Tetragonal AuCu2In from first principles

AuCu2In was modelled from AuAg2In (I-4m2) by replacing Ag by Cu.

The geometry is from r2SCAN (our DFT code, 500 eV cutoff) under symmetry constraints. Values from the hybrid HSE06 (our DFT code) follow a separate relaxation.

Computing times, on virtual CPUs of a shared Intel Xeon server
Method | k-points | One run
r2SCAN (our DFT code) | 13×13×13 | 1.9 min on 1 CPU
LAK (VASP) | 13×13×13 | not given
HSE06 (our DFT code) | 11×11×11 | 70 s on 8 CPUs
One run is the wall time to compute the 4-atom cell from scratch, at fixed geometry with those k-points, plus any analysis of its bands, orbitals and charges, which differs between methods.

The plasma energy is the unscreened one, from the bands' slopes on the Fermi surface, which was sampled on a fine grid of its own, and not on the k-mesh. It is not the plasmon's energy, which is shifted by transitions between bands. Among metals that have been measured, Drude fits to optical data mostly come within 10% of such values for simple and noble metals. They are up to about 40% lower for transition metals and their compounds, and lower still for strongly correlated ones. The mean over directions is a root mean square. Spin-orbit coupling can matter with Au: in tests on metals with 5d elements, it lowered the plasma energy by 5% typically and 17% at most. The product ρλ of resistivity and mean free path follows from the Fermi surface alone, which was sampled on a fine grid of its own, and not on the k-mesh. It assumes one mean free path λ for all electrons, and gives neither ρ nor λ by itself. The smaller it is, the less resistivity a thin film's or wire's surfaces add. As a guide to real films it is rough: among metals that have been measured, fits to resistivity against thickness match it for some, and are larger for most, at times tenfold. The mean over directions is a harmonic one. Spin-orbit coupling can matter with Au: in tests on W and Pt, it raised ρλ by 10 to 25%. HSE06 tends to make a metal's bands too wide and its moments too large, so a GGA is often nearer to measurement.

The crystal is tetragonal (I-4m2). Its primitive cell in extended XYZ format, in Å:
4
Lattice="-1.9459 1.9459 4.059 1.9459 -1.9459 4.059 1.9459 1.9459 -4.059" pbc="T T T"
Cu 0 0 0
Cu 1.946 0 2.03
In 0 1.946 2.03
Au 0 0 4.059

Method | Formation energy (eV/atom) | Volume per atom (Å³) | Drude plasma energy (mean over directions), in eV | Resistivity times mean free path, ρλ (mean over directions), in 10⁻¹⁶ Ω m²
r2SCAN | −0.063 | 15.37 | 8.19 | 8.84
HSE06 | −0.126 | 15.71 | n/a | n/a

It has no band gap in r2SCAN. It has none in HSE06 either.

At 0 K, r2SCAN finds no imaginary vibration at the zone centre, though PBEsol in our DFT code finds almost no stiffness against one strain.